Relaxed structures: Pb2Si3C4Ge

Biaxial strain was applied to Pb2Si3C4Ge in the (0001) plane. Positive strain is tensile. Indices refer to the conventional cell of the ordered crystal (P3m1). The atoms and the rest of the lattice relaxed, so that the only stress is the imposed one.

Pb2Si3C4Ge (P3m1), -0.75% biaxial strain in the (0001) plane, relaxed in rev-vdW-DF2 (VASP):
{"group": "P3m1", "cell": {"a": 3.173, "c": 17.101}, "sites": [["C", "1a", 0, 0, 0.9741], ["C", "1b", "1/3", "2/3", 0.1206], ["C", "1b", "1/3", "2/3", 0.8292], ["C", "1c", "2/3", "1/3", 0.2648], ["Ge", "1a", 0, 0, 0.5057], ["Pb", "1a", 0, 0, 0.3396], ["Pb", "1b", "1/3", "2/3", 0.6896], ["Si", "1a", 0, 0, 0.8613], ["Si", "1b", "1/3", "2/3", 0.0088], ["Si", "1c", "2/3", "1/3", 0.1563]]}

Pb2Si3C4Ge (P3m1), +0.75% biaxial strain in the (0001) plane, relaxed in rev-vdW-DF2 (VASP):
{"group": "P3m1", "cell": {"a": 3.221, "c": 17.086}, "sites": [["C", "1a", 0, 0, 0.9749], ["C", "1b", "1/3", "2/3", 0.121], ["C", "1b", "1/3", "2/3", 0.8302], ["C", "1c", "2/3", "1/3", 0.2648], ["Ge", "1a", 0, 0, 0.5037], ["Pb", "1a", 0, 0, 0.3378], ["Pb", "1b", "1/3", "2/3", 0.6903], ["Si", "1a", 0, 0, 0.8619], ["Si", "1b", "1/3", "2/3", 0.009], ["Si", "1c", "2/3", "1/3", 0.1563]]}

Pb2Si3C4Ge (P3m1), +1.5% biaxial strain in the (0001) plane, relaxed in rev-vdW-DF2 (VASP):
{"group": "P3m1", "cell": {"a": 3.245, "c": 17.073}, "sites": [["C", "1a", 0, 0, 0.9752], ["C", "1b", "1/3", "2/3", 0.1212], ["C", "1b", "1/3", "2/3", 0.8306], ["C", "1c", "2/3", "1/3", 0.265], ["Ge", "1a", 0, 0, 0.5029], ["Pb", "1a", 0, 0, 0.337], ["Pb", "1b", "1/3", "2/3", 0.6906], ["Si", "1a", 0, 0, 0.8621], ["Si", "1b", "1/3", "2/3", 0.0092], ["Si", "1c", "2/3", "1/3", 0.1564]]}

Pb2Si3C4Ge (P3m1), +1.5% biaxial strain in the (0001) plane, other dimensions held, relaxed in rev-vdW-DF2 (VASP):
{"group": "P3m1", "cell": {"a": 3.245, "c": 17.096}, "sites": [["C", "1a", 0, 0, 0.9753], ["C", "1b", "1/3", "2/3", 0.1212], ["C", "1b", "1/3", "2/3", 0.8308], ["C", "1c", "2/3", "1/3", 0.2648], ["Ge", "1a", 0, 0, 0.5026], ["Pb", "1a", 0, 0, 0.3366], ["Pb", "1b", "1/3", "2/3", 0.6909], ["Si", "1a", 0, 0, 0.8623], ["Si", "1b", "1/3", "2/3", 0.0092], ["Si", "1c", "2/3", "1/3", 0.1563]]}
